Cubic Pt2AlO4 from first principles

This crystal was modelled from Ni2AlO4 (Fd-3m) by replacing Ni by Pt.

The geometry is from PBE (420 eV cutoff) under symmetry constraints. Values from the machine-learned potential MACE-MPA-0 and r2SCAN follow a separate relaxation.

Computing times, on virtual CPUs of a shared Intel Xeon (Granite Rapids) server
Method | k-points | One run
PBE | 6×6×6 | 32 s on 1 CPU
r2SCAN | 6×6×6 | 16 s on 1 CPU
HSE06 | 4×4×4 | 58 s on 4 CPUs
MACE-MPA-0 | n/a | under 1 s on 1 CPU
One run is the wall time to compute the 14-atom cell from scratch, at fixed geometry with those k-points, plus any analysis of its bands, orbitals and charges, which differs between methods.

A machine-learned potential finds that this structure, once disturbed, distorts and gains at least 433 meV per atom. The density of states is a broadened average over interpolated bands, and can be 20% or more from the value at the Fermi level itself. The orbitals' densities at the program's own Fermi level add up to more than the PBE density of states. Two such values in three are over 10% too low, and some by half.

Method | Formation energy (eV/atom) | Volume per atom (Å³) | Density of states within 0.4 eV of E_F (states/eV per atom) | Highest phonon at Γ (cm⁻¹)
PBE | −0.667 | 11.91 | 0.99 | 567
MACE-MPA-0 | n/a | 12.16 | n/a | 670
r2SCAN | −0.804 | 11.55 | 0.98 | 628

It has no band gap in PBE, and the states at the Fermi level are mainly Pt d and O p.

At 0 K, PBE finds it unstable, with imaginary vibration at the zone centre (down to 335i cm⁻¹).

The crystal is cubic, Fd-3m (No. 227, origin choice 1), with a = 8.737 Å. Its sites are O 32e (0.121, 0.121, 0.379); Al 8b (0, 0, 1/2); Pt 16c (0.125, 0.125, 0.125).